Relaxed structures: Hf2TaS5Te

In Hf2TaS5Te, every Ta atom was replaced by Nb or Re. Each began in the structure of Hf2TaS5Te, and the atoms and the lattice relaxed within its symmetry.

Hf2TaS5Te (Cm), relaxed in rev-vdW-DF2 (Quantum ESPRESSO):
{"group": "Cm", "cell": {"a": 18.545, "b": 3.565, "c": 6.136, "beta": 90.93}, "sites": [["Hf", "2a", 0.1655, 0.5, 0.0139], ["Hf", "2a", 0.3304, 0, 0.0095], ["S", "2a", 0.053, 0.5, 0.2452], ["S", "2a", 0.1108, 0, 0.768], ["S", "2a", 0.2233, 0, 0.2568], ["S", "2a", 0.2746, 0.5, 0.7683], ["S", "2a", 0.3944, 0.5, 0.2371], ["Ta", "2a", 0.0032, 0, 0.0052], ["Te", "2a", 0.445, 0, 0.6961]]}

Hf2NbS5Te (Cm), relaxed in rev-vdW-DF2 (Quantum ESPRESSO):
{"group": "Cm", "cell": {"a": 18.578, "b": 3.557, "c": 6.118, "beta": 90.5}, "sites": [["Hf", "2a", 0.1647, 0.5, 0.012], ["Hf", "2a", 0.3304, 0, 0.0118], ["Nb", "2a", 0.0032, 0, 0.0058], ["S", "2a", 0.0533, 0.5, 0.2472], ["S", "2a", 0.1118, 0, 0.7648], ["S", "2a", 0.2224, 0, 0.2562], ["S", "2a", 0.2755, 0.5, 0.7685], ["S", "2a", 0.3934, 0.5, 0.2398], ["Te", "2a", 0.4453, 0, 0.6939]]}

Hf2ReS5Te (Cm), unstable to distortion according to a learned potential, relaxed in rev-vdW-DF2 (Quantum ESPRESSO):
{"group": "Cm", "cell": {"a": 18.636, "b": 3.471, "c": 5.892, "beta": 93.28}, "sites": [["Hf", "2a", 0.1556, 0.5, 0.0058], ["Hf", "2a", 0.3215, 0, 0.0281], ["Re", "2a", 0.0206, 0, 0.0045], ["S", "2a", 0.0524, 0.5, 0.2675], ["S", "2a", 0.1105, 0, 0.7312], ["S", "2a", 0.2202, 0, 0.2715], ["S", "2a", 0.27, 0.5, 0.7636], ["S", "2a", 0.4052, 0.5, 0.2176], ["Te", "2a", 0.4439, 0, 0.7101]]}
